Relaxed structures: Ba2NbSnO6

In Ba2NbSnO6, every Ba atom was replaced by Ca or Pb. Each began in the structure of Ba2NbSnO6, and the atoms and the lattice relaxed within its symmetry.

Ba2NbSnO6 (I4/m), unstable to distortion according to a learned potential, relaxed in WC (SIESTA):
{"group": "I4/m", "cell": {"a": 5.908, "c": 8.481}, "sites": [["Ba", "4d", 0, 0.5, 0.25], ["Nb", "2a", 0, 0, 0], ["O", "4e", 0, 0, 0.2356], ["O", "8h", 0.1966, 0.7248, 0], ["Sn", "2b", 0, 0, 0.5]]}

Ca2NbSnO6 (I4/m), unstable to distortion according to a learned potential, relaxed in WC (SIESTA):
{"group": "I4/m", "cell": {"a": 5.621, "c": 8.228}, "sites": [["Ca", "4d", 0, 0.5, 0.25], ["Nb", "2a", 0, 0, 0], ["O", "4e", 0, 0, 0.2397], ["O", "8h", 0.1567, 0.679, 0], ["Sn", "2b", 0, 0, 0.5]]}

Pb2NbSnO6 (I4/m), unstable to distortion according to a learned potential, relaxed in WC (SIESTA):
{"group": "I4/m", "cell": {"a": 5.753, "c": 8.456}, "sites": [["Nb", "2a", 0, 0, 0], ["O", "4e", 0, 0, 0.2372], ["O", "8h", 0.1748, 0.699, 0], ["Pb", "4d", 0, 0.5, 0.25], ["Sn", "2b", 0, 0, 0.5]]}

Pb2NbSnO6 (I4/m), held on the lattice of Ba2NbSnO6, relaxed in r2SCAN (VASP):
{"group": "I4/m", "cell": {"a": 5.926, "c": 8.464}, "sites": [["Nb", "2a", 0, 0, 0], ["O", "4e", 0, 0, 0.2372], ["O", "8h", 0.1807, 0.7081, 0], ["Pb", "4d", 0, 0.5, 0.25], ["Sn", "2b", 0, 0, 0.5]]}

Pb2NbSnO6 (I4/m), held on the lattice of Ba2NbSnO6, relaxed in PBEsol (VASP):
{"group": "I4/m", "cell": {"a": 5.885, "c": 8.445}, "sites": [["Nb", "2a", 0, 0, 0], ["O", "4e", 0, 0, 0.2367], ["O", "8h", 0.1771, 0.7054, 0], ["Pb", "4d", 0, 0.5, 0.25], ["Sn", "2b", 0, 0, 0.5]]}

Pb2NbSnO6 (I4/m), held on the lattice of Ba2NbSnO6, relaxed in WC (SIESTA):
{"group": "I4/m", "cell": {"a": 5.908, "c": 8.481}, "sites": [["Nb", "2a", 0, 0, 0], ["O", "4e", 0, 0, 0.236], ["O", "8h", 0.1742, 0.7044, 0], ["Pb", "4d", 0, 0.5, 0.25], ["Sn", "2b", 0, 0, 0.5]]}
